Relaxed structures: Ni6PtGe4

In Ni6PtGe4, every Ni atom was replaced by Co or Pd. Each began in the structure of Ni6PtGe4, and the atoms and the lattice relaxed within its symmetry.

Ni6PtGe4 (P3m1), relaxed in PBEsol (GPAW):
{"group": "P3m1", "cell": {"a": 3.96, "c": 10.467}, "sites": [["Ge", "1b", "1/3", "2/3", 0.5181], ["Ge", "1b", "1/3", "2/3", 0.984], ["Ge", "1c", "2/3", "1/3", 0.2844], ["Ge", "1c", "2/3", "1/3", 0.7585], ["Ni", "1a", 0, 0, 0.0946], ["Ni", "1a", 0, 0, 0.3802], ["Ni", "1a", 0, 0, 0.6278], ["Ni", "1a", 0, 0, 0.8671], ["Ni", "1b", "1/3", "2/3", 0.753], ["Ni", "1c", "2/3", "1/3", 0.5103], ["Pt", "1b", "1/3", "2/3", 0.222]]}

Pd6PtGe4 (P3m1), held on the lattice of Ni6PtGe4, relaxed in PBEsol (GPAW):
{"group": "P3m1", "cell": {"a": 3.96, "c": 10.467}, "sites": [["Ge", "1b", "1/3", "2/3", 0.4969], ["Ge", "1b", "1/3", "2/3", 0.9971], ["Ge", "1c", "2/3", "1/3", 0.2043], ["Ge", "1c", "2/3", "1/3", 0.7799], ["Pd", "1a", 0, 0, 0.1168], ["Pd", "1a", 0, 0, 0.3791], ["Pd", "1a", 0, 0, 0.6308], ["Pd", "1a", 0, 0, 0.8824], ["Pd", "1b", "1/3", "2/3", 0.7468], ["Pd", "1c", "2/3", "1/3", 0.509], ["Pt", "1b", "1/3", "2/3", 0.2569]]}
